Relaxed structures: Pb4SSe3

In Pb4SSe3, one S atom in 4 was replaced by Sb or Te. All runs used one cell of 32 atoms, in which the atoms and the lattice relaxed.

Pb4SSe3 (P-1), relaxed in r2SCAN (our DFT code):
{"group": "P-1", "cell": {"a": 4.331, "b": 7.504, "c": 7.504, "alpha": 99.62, "beta": 90.01, "gamma": 106.77}, "sites": [["Pb", "2i", 0.1209, 0.2418, 0.3798], ["Pb", "2i", 0.3755, 0.7511, 0.1314], ["S", "1f", 0.5, 0, 0.5], ["Se", "1a", 0, 0, 0], ["Se", "2i", 0.2532, 0.5065, 0.7505]]}

Pb4SSe3 (P-1), relaxed in PBEsol (our DFT code):
{"group": "P-1", "cell": {"a": 4.28, "b": 7.413, "c": 7.413, "alpha": 99.63, "beta": 90.02, "gamma": 106.77}, "sites": [["Pb", "2i", 0.1209, 0.2415, 0.3803], ["Pb", "2i", 0.3757, 0.7513, 0.132], ["S", "1f", 0.5, 0, 0.5], ["Se", "1a", 0, 0, 0], ["Se", "2i", 0.2534, 0.5073, 0.7506]]}

Pb4SSe3 (P-1), relaxed in optB88-vdW (CP2K):
{"group": "P-1", "cell": {"a": 4.407, "b": 7.633, "c": 7.634, "alpha": 99.62, "beta": 90.01, "gamma": 106.77}, "sites": [["Pb", "2i", 0.121, 0.242, 0.3797], ["Pb", "2i", 0.3756, 0.7511, 0.1313], ["S", "1f", 0.5, 0, 0.5], ["Se", "1a", 0, 0, 0], ["Se", "2i", 0.2531, 0.5064, 0.7504]]}

Sb substituting for S in Pb4SSe3 (P-1), 1 in 4, relaxed in r2SCAN (our DFT code):
{"group": "P-1", "cell": {"a": 9.724, "b": 9.727, "c": 11.48, "alpha": 65.11, "beta": 75.27, "gamma": 72.57}, "sites": [["Pb", "2i", 0.0261, 0.7196, 0.3415], ["Pb", "2i", 0.0953, 0.1649, 0.0251], ["Pb", "2i", 0.1558, 0.5873, 0.7253], ["Pb", "2i", 0.2157, 0.0279, 0.408], ["Pb", "2i", 0.2783, 0.4697, 0.0921], ["Pb", "2i", 0.3388, 0.9124, 0.7835], ["Pb", "2i", 0.4031, 0.3446, 0.4741], ["Pb", "2i", 0.4724, 0.7794, 0.1586], ["S", "1c", 0, 0.5, 0], ["S", "2i", 0.2499, 0.2493, 0.7505], ["Sb", "1f", 0.5, 0, 0.5], ["Se", "2i", 0.0671, 0.9301, 0.6942], ["Se", "2i", 0.123, 0.3801, 0.3733], ["Se", "2i", 0.188, 0.815, 0.0672], ["Se", "2i", 0.3059, 0.6935, 0.4388], ["Se", "2i", 0.3719, 0.1279, 0.1227], ["Se", "2i", 0.4409, 0.5625, 0.8116]]}

Sb substituting for S in Pb4SSe3 (P-1), 1 in 4, relaxed in PBEsol (our DFT code):
{"group": "P-1", "cell": {"a": 9.603, "b": 9.604, "c": 11.336, "alpha": 75.32, "beta": 65.2, "gamma": 72.58}, "sites": [["Pb", "2i", 0.0293, 0.2224, 0.4085], ["Pb", "2i", 0.0866, 0.6564, 0.2252], ["Pb", "2i", 0.1542, 0.0972, 0.0259], ["Pb", "2i", 0.2209, 0.525, 0.842], ["Pb", "2i", 0.2797, 0.9725, 0.6591], ["Pb", "2i", 0.3347, 0.4056, 0.4756], ["Pb", "2i", 0.4118, 0.8402, 0.2845], ["Pb", "2i", 0.4699, 0.286, 0.0927], ["S", "1g", 0, 0.5, 0.5], ["S", "2i", 0.2496, 0.2497, 0.7496], ["Sb", "1d", 0.5, 0, 0], ["Se", "2i", 0.0635, 0.9411, 0.3113], ["Se", "2i", 0.1209, 0.3763, 0.1265], ["Se", "2i", 0.1927, 0.8057, 0.939], ["Se", "2i", 0.3151, 0.6875, 0.5672], ["Se", "2i", 0.3727, 0.1274, 0.3769], ["Se", "2i", 0.4308, 0.5661, 0.1938]]}

Sb substituting for S in Pb4SSe3 (P-1), 1 in 4, relaxed in optB88-vdW (CP2K):
{"group": "P-1", "cell": {"a": 9.896, "b": 9.902, "c": 11.69, "alpha": 65.11, "beta": 75.31, "gamma": 72.56}, "sites": [["Pb", "2i", 0.0261, 0.7194, 0.3416], ["Pb", "2i", 0.0953, 0.1648, 0.0251], ["Pb", "2i", 0.156, 0.5873, 0.7252], ["Pb", "2i", 0.2149, 0.028, 0.4075], ["Pb", "2i", 0.2783, 0.4698, 0.0921], ["Pb", "2i", 0.3388, 0.9124, 0.7841], ["Pb", "2i", 0.4028, 0.3452, 0.4741], ["Pb", "2i", 0.4722, 0.7792, 0.1585], ["S", "1c", 0, 0.5, 0], ["S", "2i", 0.2502, 0.2499, 0.7505], ["Sb", "1f", 0.5, 0, 0.5], ["Se", "2i", 0.0663, 0.9305, 0.6938], ["Se", "2i", 0.1233, 0.3795, 0.3734], ["Se", "2i", 0.1875, 0.8149, 0.0672], ["Se", "2i", 0.3058, 0.693, 0.4389], ["Se", "2i", 0.3725, 0.1276, 0.1227], ["Se", "2i", 0.4407, 0.5626, 0.8117]]}

Te substituting for S in Pb4SSe3 (P-1), 1 in 4, relaxed in r2SCAN (our DFT code):
{"group": "P-1", "cell": {"a": 9.741, "b": 9.746, "c": 11.528, "alpha": 65.04, "beta": 75.32, "gamma": 72.55}, "sites": [["Pb", "2i", 0.0234, 0.7208, 0.3423], ["Pb", "2i", 0.094, 0.1656, 0.0247], ["Pb", "2i", 0.1568, 0.5867, 0.726], ["Pb", "2i", 0.2092, 0.033, 0.4027], ["Pb", "2i", 0.2781, 0.4699, 0.0924], ["Pb", "2i", 0.3386, 0.9096, 0.7908], ["Pb", "2i", 0.4, 0.3531, 0.4715], ["Pb", "2i", 0.4724, 0.7791, 0.1604], ["S", "1c", 0, 0.5, 0], ["S", "2i", 0.2503, 0.2503, 0.7507], ["Se", "2i", 0.0682, 0.931, 0.6934], ["Se", "2i", 0.1239, 0.3794, 0.3723], ["Se", "2i", 0.1866, 0.8141, 0.0689], ["Se", "2i", 0.3068, 0.6928, 0.4394], ["Se", "2i", 0.3718, 0.1271, 0.1228], ["Se", "2i", 0.4412, 0.5639, 0.8109], ["Te", "1f", 0.5, 0, 0.5]]}

Te substituting for S in Pb4SSe3 (P-1), 1 in 4, relaxed in PBEsol (our DFT code):
{"group": "P-1", "cell": {"a": 9.622, "b": 9.628, "c": 11.388, "alpha": 65.06, "beta": 75.32, "gamma": 72.56}, "sites": [["Pb", "2i", 0.0229, 0.7216, 0.3431], ["Pb", "2i", 0.0931, 0.1657, 0.0246], ["Pb", "2i", 0.157, 0.5856, 0.726], ["Pb", "2i", 0.2083, 0.0345, 0.4029], ["Pb", "2i", 0.2775, 0.4708, 0.0913], ["Pb", "2i", 0.3397, 0.9088, 0.7911], ["Pb", "2i", 0.3999, 0.3531, 0.4724], ["Pb", "2i", 0.4729, 0.7793, 0.1606], ["S", "1c", 0, 0.5, 0], ["S", "2i", 0.2507, 0.2509, 0.7502], ["Se", "2i", 0.0686, 0.9312, 0.6934], ["Se", "2i", 0.1242, 0.3792, 0.3723], ["Se", "2i", 0.1866, 0.8141, 0.0692], ["Se", "2i", 0.3063, 0.6932, 0.4396], ["Se", "2i", 0.3719, 0.1267, 0.1229], ["Se", "2i", 0.4414, 0.5651, 0.8106], ["Te", "1f", 0.5, 0, 0.5]]}

Te substituting for S in Pb4SSe3 (P-1), 1 in 4, relaxed in optB88-vdW (CP2K):
{"group": "P-1", "cell": {"a": 9.91, "b": 9.915, "c": 11.728, "alpha": 65.04, "beta": 75.32, "gamma": 72.55}, "sites": [["Pb", "2i", 0.0237, 0.7207, 0.3425], ["Pb", "2i", 0.094, 0.1652, 0.025], ["Pb", "2i", 0.1568, 0.5868, 0.7258], ["Pb", "2i", 0.2093, 0.0331, 0.4028], ["Pb", "2i", 0.2781, 0.4699, 0.0922], ["Pb", "2i", 0.3388, 0.9095, 0.7906], ["Pb", "2i", 0.4, 0.3527, 0.4717], ["Pb", "2i", 0.4723, 0.7791, 0.1603], ["S", "1c", 0, 0.5, 0], ["S", "2i", 0.2506, 0.2504, 0.7504], ["Se", "2i", 0.0682, 0.9313, 0.6931], ["Se", "2i", 0.124, 0.379, 0.3725], ["Se", "2i", 0.1866, 0.8141, 0.0687], ["Se", "2i", 0.3069, 0.6926, 0.4395], ["Se", "2i", 0.372, 0.127, 0.1228], ["Se", "2i", 0.4411, 0.564, 0.8109], ["Te", "1f", 0.5, 0, 0.5]]}
